Relaxed structures: Ru5Al6

One point defect at a time was put into Ru5Al6: Al vacancy (6-fold site); Ru vacancy (site 3 of 3); Ru interstitial. The perfect cell has 33 atoms. Its lattice was held, and the atoms relaxed.

Ru5Al6 (C2/m), relaxed in r2SCAN+D3(BJ)-ATM:
{"group": "C2/m", "cell": {"a": 7.308, "b": 12.428, "c": 4.163, "beta": 124.72}, "sites": [["Al", "4i", 0.2465, 0, 0.7463], ["Al", "8j", 0.2489, 0.1664, 0.2489], ["Ru", "2a", 0, 0, 0], ["Ru", "4g", 0, 0.3384, 0], ["Ru", "4h", 0, 0.1667, 0.5]]}

A neutral Al vacancy (6-fold site) in Ru5Al6 (C2/m), 33-atom cell, relaxed in r2SCAN:
32
Lattice="-2.0886 3.0082 6.2348 2.0886 -3.0082 6.2348 8.3546 6.0163 0" pbc="T T T"
Ru 2.078 0.014 2.102
Al 4.194 1.513 2.083
Al 8.354 4.546 2.166
Al 4.163 4.574 2.228
Ru 8.322 2.998 4.14
Al 2.076 -1.515 4.198
Ru 4.196 0.006 4.223
Al 2.09 1.521 4.183
Ru 4.199 3.006 4.164
Al 2.105 4.521 4.152
Al 6.252 4.516 4.204
Ru 8.335 6.041 4.248
Ru 4.171 6.132 4.356
Al 4.04 -1.587 6.235
Al 4.163 1.528 6.235
Al 0.032 1.584 6.235
Ru 6.465 2.774 6.235
Ru 2.106 3.084 6.235
Al 4.323 4.407 6.235
Al 8.38 4.481 6.235
Ru 6.102 8.801 6.235
Ru 4.171 6.132 8.113
Ru 4.196 0.006 8.247
Ru 8.335 6.041 8.222
Al 2.076 -1.515 8.271
Al 2.09 1.521 8.286
Ru 4.199 3.006 8.306
Ru 8.322 2.998 8.329
Al 6.252 4.516 8.266
Al 4.163 4.574 10.242
Al 8.354 4.546 10.303
Ru 2.078 0.014 10.368

A neutral Al vacancy (6-fold site) in Ru5Al6 (C2/m), 33-atom cell, relaxed in PBEsol (doubtful: it relaxed to a cell whose proportions differ from the given one's by over 8%):
32
Lattice="-2.0826 2.9953 6.2241 2.0826 -2.9953 6.2241 8.3312 5.9909 0" pbc="T T T"
Ru 6.243 3.097 1.956
Ru 2.096 2.995 2.063
Al 4.146 4.52 2.164
Ru 8.322 5.997 4.135
Al 6.27 7.443 4.116
Al 2.088 -1.465 4.212
Al 2.086 1.477 4.18
Ru -0.007 2.986 4.173
Ru 4.181 2.981 4.177
Al 2.102 4.522 4.19
Al 6.227 4.53 4.186
Ru 8.328 2.961 4.274
Al 4.074 -1.52 6.224
Al -0.037 1.489 6.224
Al 4.202 1.465 6.224
Ru 6.412 2.887 6.224
Ru 10.22 2.884 6.224
Ru 2.093 3.006 6.224
Al 4.273 4.444 6.224
Al 8.31 4.629 6.224
Al 2.088 -1.465 8.236
Ru 8.328 2.961 8.174
Al 2.086 1.477 8.268
Ru -0.007 2.986 8.275
Ru 4.181 2.981 8.272
Al 2.102 4.522 8.258
Al 6.227 4.53 8.262
Ru 8.322 5.997 8.313
Al 6.27 7.443 8.332
Al 4.146 4.52 10.284
Ru 2.096 2.995 10.385
Ru 6.243 3.097 10.492

A neutral Al vacancy (6-fold site) in Ru5Al6 (C2/m), 33-atom cell, relaxed in r2SCAN+D3(BJ)-ATM:
32
Lattice="-2.0814 3.0032 6.2138 2.0814 -3.0032 6.2138 8.3254 6.0065 0" pbc="T T T"
Ru 2.068 0.014 2.096
Al 8.319 4.542 2.162
Al 4.144 4.556 2.221
Ru 8.278 2.995 4.13
Al 2.097 4.513 4.141
Al 2.064 -1.51 4.189
Ru 4.181 0.004 4.209
Al 2.083 1.515 4.174
Ru 4.188 2.999 4.152
Al 6.226 4.517 4.189
Ru 8.301 6.036 4.234
Ru 4.157 6.123 4.352
Al 4.026 -1.585 6.214
Al 4.164 1.52 6.214
Al 0.037 1.584 6.214
Ru 6.476 2.765 6.214
Ru 2.105 3.077 6.214
Al 4.314 4.399 6.214
Al 8.367 4.491 6.214
Ru 6.076 8.777 6.214
Ru 4.157 6.123 8.076
Al 2.064 -1.51 8.238
Ru 4.181 0.004 8.219
Al 6.226 4.517 8.238
Ru 8.301 6.036 8.194
Al 2.083 1.515 8.254
Ru 4.188 2.999 8.276
Ru 8.278 2.995 8.297
Al 2.097 4.513 8.286
Al 4.144 4.556 10.207
Ru 2.068 0.014 10.332
Al 8.319 4.542 10.266

A neutral Ru vacancy (site 3 of 3) in Ru5Al6 (C2/m), 33-atom cell, relaxed in r2SCAN:
32
Lattice="-2.0886 3.0082 6.2348 2.0886 -3.0082 6.2348 8.3546 6.0163 0" pbc="T T T"
Ru 8.312 6.006 0.03
Ru 2.059 -0.016 2.096
Al 0.002 1.497 2.073
Al 6.284 4.534 4.148
Al 6.248 7.498 4.148
Al 2.081 -1.511 4.167
Al 2.097 1.527 4.155
Al 6.274 1.511 4.167
Ru 4.208 3.031 4.152
Al 2.08 4.489 4.155
Ru 4.203 6.007 4.19
Ru 8.329 6.025 4.19
Ru 4.177 0 4.268
Al 0.006 1.524 6.234
Al 4.181 1.56 6.245
Ru 2.089 3.008 6.242
Al -0.003 4.457 6.245
Al 4.171 4.493 6.234
Al 8.362 4.524 6.217
Ru 6.309 3.018 6.265
Ru 0.021 -0.03 8.231
Ru 4.177 0 8.246
Ru 4.156 6.046 8.231
Al 2.103 1.544 8.341
Al 6.264 1.511 8.308
Ru 4.207 3.024 8.331
Al 2.074 4.473 8.341
Al 6.278 4.531 8.301
Al 6.254 7.501 8.301
Ru 2.058 -0.023 10.387
Ru 6.266 6.016 10.378
Al 6.259 4.5 12.452

A neutral Ru vacancy (site 3 of 3) in Ru5Al6 (C2/m), 33-atom cell, relaxed in PBEsol (doubtful: it relaxed to a cell whose proportions differ from the given one's by over 8%):
32
Lattice="-2.0826 2.9953 6.2241 2.0826 -2.9953 6.2241 8.3312 5.9909 0" pbc="T T T"
Ru 8.31 5.982 0.014
Ru 2.049 -0.009 2.066
Al 6.264 4.534 4.147
Al 6.233 7.448 4.147
Al 2.076 -1.482 4.173
Ru 4.165 0 4.215
Al 2.092 1.5 4.162
Ru -0.027 2.971 4.16
Ru 4.193 3.019 4.16
Ru 8.331 2.996 4.161
Al 2.074 4.491 4.162
Ru 4.182 5.985 4.162
Ru 8.314 5.997 4.162
Al 0.012 1.48 6.222
Al 4.161 1.502 6.232
Ru 2.083 2.995 6.228
Ru 6.27 3.004 6.238
Al 0.005 4.489 6.232
Al 4.154 4.51 6.222
Al 8.335 4.517 6.229
Al 4.162 7.465 6.229
Al 2.069 -1.493 8.274
Ru 0.012 -0.015 8.255
Ru 4.165 0 8.274
Al 2.095 1.517 8.306
Al 6.262 1.493 8.274
Ru 4.199 3.005 8.291
Al 2.071 4.474 8.306
Al 6.274 4.512 8.276
Ru 4.154 6.005 8.255
Al 6.223 7.47 8.276
Al 4.172 4.478 10.397

A neutral Ru vacancy (site 3 of 3) in Ru5Al6 (C2/m), 33-atom cell, relaxed in r2SCAN+D3(BJ)-ATM:
32
Lattice="-2.0814 3.0032 6.2138 2.0814 -3.0032 6.2138 8.3254 6.0065 0" pbc="T T T"
Ru 8.281 5.996 0.03
Ru 2.051 -0.017 2.091
Al 0.001 1.494 2.064
Al 2.09 1.524 4.143
Ru 4.194 3.026 4.135
Al 2.073 4.482 4.143
Al 6.262 4.528 4.133
Al 6.226 7.485 4.133
Al 2.073 -1.506 4.158
Al 6.252 1.506 4.158
Ru 4.189 5.998 4.177
Ru 8.299 6.015 4.177
Ru 4.163 0 4.261
Al 0.006 1.521 6.212
Al 4.165 1.559 6.226
Ru 2.081 3.003 6.221
Ru 6.288 3.014 6.244
Al -0.003 4.447 6.226
Al 4.157 4.485 6.212
Al 8.332 4.516 6.197
Ru 0.022 -0.028 8.202
Ru 4.163 0 8.214
Ru 4.14 6.034 8.202
Al 2.097 1.543 8.312
Al 6.243 1.509 8.277
Ru 4.193 3.021 8.305
Al 2.066 4.463 8.312
Al 6.258 4.525 8.27
Al 6.23 7.488 8.27
Ru 2.05 -0.023 10.349
Ru 6.244 6.006 10.339
Al 6.237 4.493 12.411

A neutral Ru interstitial in Ru5Al6 (C2/m), 33-atom cell, relaxed in r2SCAN:
{"group": "C2/m", "cell": {"a": 7.324, "b": 12.47, "c": 10.295, "beta": 90.99}, "sites": [["Al", "4i", 0.002, 0, 0.2491], ["Al", "4i", 0.1656, 0.5, 0.4194], ["Al", "4i", 0.1699, 0.5, 0.9175], ["Al", "8j", 0.0027, 0.3314, 0.7497], ["Al", "8j", 0.166, 0.1669, 0.4153], ["Al", "8j", 0.1662, 0.1669, 0.9162], ["Ru", "2a", 0, 0, 0], ["Ru", "2c", 0, 0, 0.5], ["Ru", "4g", 0, 0.3383, 0], ["Ru", "4h", 0, 0.3339, 0.5], ["Ru", "4i", 0.1657, 0.5, 0.6672], ["Ru", "8j", 0.1663, 0.1663, 0.1647], ["Ru", "8j", 0.1699, 0.1643, 0.6678]]}

A neutral Ru interstitial in Ru5Al6 (C2/m), 33-atom cell, relaxed in PBEsol (doubtful: it relaxed to a cell whose proportions differ from the given one's by over 8%):
{"group": "C2/m", "cell": {"a": 7.296, "b": 12.448, "c": 10.262, "beta": 90.91}, "sites": [["Al", "4i", 0.0027, 0, 0.7511], ["Al", "4i", 0.164, 0.5, 0.9184], ["Al", "4i", 0.1671, 0.5, 0.4143], ["Al", "8j", 0.0003, 0.3338, 0.2493], ["Al", "8j", 0.1654, 0.1674, 0.4158], ["Al", "8j", 0.1684, 0.1652, 0.9148], ["Ru", "2a", 0, 0, 0], ["Ru", "2c", 0, 0, 0.5], ["Ru", "4g", 0, 0.3347, 0], ["Ru", "4h", 0, 0.336, 0.5], ["Ru", "4i", 0.169, 0.5, 0.6653], ["Ru", "8j", 0.1671, 0.1651, 0.1648], ["Ru", "8j", 0.1678, 0.1664, 0.6668]]}

A neutral Ru interstitial in Ru5Al6 (C2/m), 33-atom cell, relaxed in r2SCAN+D3(BJ)-ATM:
{"group": "C2/m", "cell": {"a": 7.308, "b": 12.428, "c": 10.266, "beta": 91.09}, "sites": [["Al", "4i", 0.0008, 0, 0.249], ["Al", "4i", 0.166, 0.5, 0.4184], ["Al", "4i", 0.169, 0.5, 0.9176], ["Al", "8j", 0.0022, 0.3318, 0.75], ["Al", "8j", 0.1657, 0.167, 0.4155], ["Al", "8j", 0.1666, 0.1667, 0.916], ["Ru", "2a", 0, 0, 0], ["Ru", "2c", 0, 0, 0.5], ["Ru", "4g", 0, 0.3381, 0], ["Ru", "4h", 0, 0.3343, 0.5], ["Ru", "4i", 0.1663, 0.5, 0.6668], ["Ru", "8j", 0.1663, 0.1661, 0.1647], ["Ru", "8j", 0.1698, 0.1646, 0.6678]]}
